Relaxed structures: ReRu

Biaxial strain was applied to ReRu in the (0001) plane. Positive strain is tensile. The atoms and the rest of the lattice relaxed, so that the only stress is the imposed one.

ReRu (P3m1), -3% biaxial strain in the (0001) plane, relaxed in PBEsol (VASP):
{"group": "P3m1", "cell": {"a": 2.644, "c": 22.054}, "sites": [["Re", "1a", 0, 0, 0.7466], ["Re", "1c", "2/3", "1/3", 0.0507], ["Re", "1c", "2/3", "1/3", 0.2506], ["Re", "1c", "2/3", "1/3", 0.451], ["Re", "1c", "2/3", "1/3", 0.8515], ["Ru", "1a", 0, 0, 0.1507], ["Ru", "1a", 0, 0, 0.3501], ["Ru", "1a", 0, 0, 0.5491], ["Ru", "1a", 0, 0, 0.9512], ["Ru", "1c", "2/3", "1/3", 0.6484]]}

ReRu (P3m1), -1.5% biaxial strain in the (0001) plane, relaxed in PBEsol (VASP):
{"group": "P3m1", "cell": {"a": 2.685, "c": 21.861}, "sites": [["Re", "1a", 0, 0, 0.7469], ["Re", "1c", "2/3", "1/3", 0.0506], ["Re", "1c", "2/3", "1/3", 0.2506], ["Re", "1c", "2/3", "1/3", 0.451], ["Re", "1c", "2/3", "1/3", 0.8512], ["Ru", "1a", 0, 0, 0.1508], ["Ru", "1a", 0, 0, 0.3502], ["Ru", "1a", 0, 0, 0.549], ["Ru", "1a", 0, 0, 0.9511], ["Ru", "1c", "2/3", "1/3", 0.6486]]}

ReRu (P3m1), +1.5% biaxial strain in the (0001) plane, relaxed in PBEsol (VASP):
{"group": "P3m1", "cell": {"a": 2.767, "c": 21.459}, "sites": [["Re", "1a", 0, 0, 0.7477], ["Re", "1c", "2/3", "1/3", 0.0503], ["Re", "1c", "2/3", "1/3", 0.2505], ["Re", "1c", "2/3", "1/3", 0.4511], ["Re", "1c", "2/3", "1/3", 0.8506], ["Ru", "1a", 0, 0, 0.1508], ["Ru", "1a", 0, 0, 0.35], ["Ru", "1a", 0, 0, 0.5489], ["Ru", "1a", 0, 0, 0.9513], ["Ru", "1c", "2/3", "1/3", 0.6488]]}

ReRu (P3m1), +3% biaxial strain in the (0001) plane, relaxed in PBEsol (VASP):
{"group": "P3m1", "cell": {"a": 2.807, "c": 21.261}, "sites": [["Re", "1a", 0, 0, 0.7478], ["Re", "1c", "2/3", "1/3", 0.0502], ["Re", "1c", "2/3", "1/3", 0.2505], ["Re", "1c", "2/3", "1/3", 0.4512], ["Re", "1c", "2/3", "1/3", 0.8503], ["Ru", "1a", 0, 0, 0.1507], ["Ru", "1a", 0, 0, 0.3501], ["Ru", "1a", 0, 0, 0.5489], ["Ru", "1a", 0, 0, 0.9512], ["Ru", "1c", "2/3", "1/3", 0.649]]}

ReRu (P3m1), +3% biaxial strain in the (0001) plane, other dimensions held, relaxed in PBEsol (VASP):
{"group": "P3m1", "cell": {"a": 2.807, "c": 21.665}, "sites": [["Re", "1a", 0, 0, 0.7479], ["Re", "1c", "2/3", "1/3", 0.0502], ["Re", "1c", "2/3", "1/3", 0.2505], ["Re", "1c", "2/3", "1/3", 0.4512], ["Re", "1c", "2/3", "1/3", 0.8505], ["Ru", "1a", 0, 0, 0.1508], ["Ru", "1a", 0, 0, 0.3499], ["Ru", "1a", 0, 0, 0.5485], ["Ru", "1a", 0, 0, 0.9514], ["Ru", "1c", "2/3", "1/3", 0.6493]]}
